Relaxed structures: Ca4Al6O13

In Ca4Al6O13, one Ca atom in 8 was replaced by Ti, Nb or Mo. All runs used one cell of 46 atoms, in which the atoms and the lattice relaxed.

Ti substituting for Ca in Ca4Al6O13 (I-43m), 1 in 8, spin-polarized, relaxed in r2SCAN:
{"group": "R3m", "cell": {"a": 12.419, "c": 15.079}, "sites": [["Al", "18c", 0.0001, 0.2502, 0.7505], ["Al", "18c", 0.0858, 0.4189, 0.9178], ["Ca", "3a", 0, 0, 0.8457], ["Ca", "9b", 0.1016, 0.2031, 0.0509], ["Ca", "9b", 0.1019, 0.2038, 0.5488], ["O", "3a", 0, 0, 0.489], ["O", "3a", 0, 0, 0.9995], ["O", "9b", 0.0862, 0.1724, 0.2727], ["O", "9b", 0.0902, 0.1804, 0.77], ["O", "9b", 0.1822, 0.3643, 0.957], ["O", "9b", 0.1841, 0.3683, 0.4585], ["O", "18c", 0.0026, 0.2745, 0.1367], ["O", "18c", 0.0603, 0.393, 0.3026], ["Ti", "3a", 0, 0, 0.3465]]}

Ti substituting for Ca in Ca4Al6O13 (I-43m), 1 in 8, spin-polarized, relaxed in PBEsol:
{"group": "R3m", "cell": {"a": 12.406, "c": 15.038}, "sites": [["Al", "18c", 0.0003, 0.2504, 0.7507], ["Al", "18c", 0.0864, 0.4194, 0.9181], ["Ca", "3a", 0, 0, 0.8464], ["Ca", "9b", 0.1007, 0.2014, 0.0505], ["Ca", "9b", 0.1021, 0.2041, 0.5484], ["O", "3a", 0, 0, 0.4818], ["O", "3a", 0, 0, 0.9993], ["O", "9b", 0.0844, 0.1689, 0.275], ["O", "9b", 0.0896, 0.1792, 0.7709], ["O", "9b", 0.181, 0.3621, 0.9576], ["O", "9b", 0.1833, 0.3666, 0.4592], ["O", "18c", 0.0028, 0.2727, 0.1361], ["O", "18c", 0.0623, 0.3944, 0.3017], ["Ti", "3a", 0, 0, 0.348]]}

Nb substituting for Ca in Ca4Al6O13 (I-43m), 1 in 8, spin-polarized, relaxed in r2SCAN:
{"group": "R3m", "cell": {"a": 12.421, "c": 15.103}, "sites": [["Al", "18c", 0.0832, 0.4155, 0.4174], ["Al", "18c", 0.089, 0.4215, 0.9166], ["Ca", "3a", 0, 0, 0.8427], ["Ca", "9b", 0.1013, 0.2025, 0.0503], ["Ca", "9b", 0.1047, 0.2094, 0.5545], ["Nb", "3a", 0, 0, 0.3642], ["O", "3a", 0, 0, 0.4948], ["O", "3a", 0, 0, 0.9967], ["O", "9b", 0.0819, 0.1639, 0.2679], ["O", "9b", 0.0902, 0.1803, 0.7648], ["O", "9b", 0.18, 0.3599, 0.9537], ["O", "9b", 0.1859, 0.3718, 0.4627], ["O", "18c", 0.0027, 0.2743, 0.1361], ["O", "18c", 0.0622, 0.3889, 0.3031]]}

Nb substituting for Ca in Ca4Al6O13 (I-43m), 1 in 8, spin-polarized, relaxed in PBEsol:
{"group": "R3m", "cell": {"a": 12.411, "c": 15.063}, "sites": [["Al", "18c", 0.0831, 0.4156, 0.4175], ["Al", "18c", 0.0893, 0.4215, 0.917], ["Ca", "3a", 0, 0, 0.8436], ["Ca", "9b", 0.1006, 0.2012, 0.0503], ["Ca", "9b", 0.1044, 0.2089, 0.5535], ["Nb", "3a", 0, 0, 0.3636], ["O", "3a", 0, 0, 0.4922], ["O", "3a", 0, 0, 0.9969], ["O", "9b", 0.0809, 0.1618, 0.2694], ["O", "9b", 0.0895, 0.1789, 0.766], ["O", "9b", 0.1788, 0.3576, 0.9543], ["O", "9b", 0.1852, 0.3704, 0.4633], ["O", "18c", 0.0025, 0.2725, 0.1354], ["O", "18c", 0.0637, 0.3905, 0.3022]]}

Mo substituting for Ca in Ca4Al6O13 (I-43m), 1 in 8, spin-polarized, relaxed in r2SCAN:
46
Lattice="8.7667 0.0266 0.025 0.0266 8.7667 -0.025 0.0251 -0.0251 8.7236" pbc="T T T"
O 8.739 0.057 0.051
O 3.216 3.266 0.758
O 5.53 5.58 0.758
O 1.233 5.201 1.178
O 3.595 7.563 1.178
O 5.134 1.288 1.271
O 7.508 3.662 1.271
Ca 1.353 7.443 1.306
Ca 7.394 1.402 1.381
Al 0.037 4.377 2.159
Al 4.419 8.759 2.159
Ca 3.033 2.999 2.995
O 0.813 3.078 3.05
Ca 5.797 5.763 2.995
O 5.718 7.983 3.05
O 3.214 0.756 3.232
O 8.04 5.582 3.232
O 1.213 7.583 3.528
O 7.511 1.285 3.641
Al 0.037 2.183 4.345
Al 6.613 8.758 4.345
Al 0.088 6.567 4.386
Al 2.228 8.708 4.386
O 4.358 4.438 4.454
O 1.238 1.205 5.161
O 7.591 7.557 5.161
O 5.537 0.754 5.547
O 8.042 3.259 5.547
Mo 3.21 5.586 5.518
Ca 5.812 2.984 5.715
O 0.948 5.692 5.671
O 3.104 7.848 5.671
Al 0.084 4.408 6.542
Al 4.388 8.712 6.542
Ca 1.358 1.314 7.403
Ca 7.482 7.438 7.403
O 3.6 1.209 7.52
O 7.587 5.196 7.52
O 1.199 3.533 7.553
O 5.263 7.597 7.553
O 3.122 5.673 7.774
O 5.705 3.091 7.93
Al 4.416 2.193 8.714
Al 2.228 4.409 8.652
Al 6.602 4.379 8.714
Al 4.386 6.568 8.652

Mo substituting for Ca in Ca4Al6O13 (I-43m), 1 in 8, spin-polarized, relaxed in PBEsol (doubtful):
46
Lattice="8.7398 -0.0052 0.036 -0.0052 8.7398 -0.036 0.036 -0.036 8.7832" pbc="T T T"
O 8.726 0.011 0.064
O 3.17 3.171 0.79
O 5.566 5.567 0.79
O 1.217 5.165 1.204
O 3.572 7.52 1.204
O 5.171 1.234 1.263
O 7.503 3.566 1.263
Ca 1.347 7.39 1.272
Ca 7.407 1.33 1.428
Al 0.016 4.347 2.184
Al 4.39 8.721 2.184
Ca 3.025 3.01 3.01
Ca 5.727 5.712 3.01
O 0.819 3.079 3.11
O 5.658 7.918 3.11
O 3.218 0.787 3.255
O 7.95 5.519 3.255
O 1.135 7.602 3.488
O 7.487 1.25 3.676
Al 0.026 2.184 4.4
Al 0.033 6.566 4.371
Al 2.171 8.705 4.371
Al 6.553 8.711 4.4
O 4.353 4.384 4.499
O 1.23 1.2 5.229
O 7.537 7.507 5.229
Mo 3.084 5.653 5.351
O 5.506 0.752 5.606
O 7.985 3.231 5.606
O 0.953 5.678 5.634
O 3.059 7.784 5.634
Ca 5.752 2.985 5.777
Al 0.099 4.4 6.577
Al 4.337 8.638 6.577
Ca 1.345 1.305 7.468
Ca 7.432 7.393 7.468
O 3.565 1.136 7.591
O 1.223 3.512 7.575
O 7.601 5.172 7.591
O 5.225 7.515 7.575
O 3.148 5.589 7.898
O 5.665 3.072 7.979
Al 2.235 4.353 8.737
Al 4.384 6.502 8.737
Al 4.412 2.126 8.781
Al 6.611 4.325 8.781
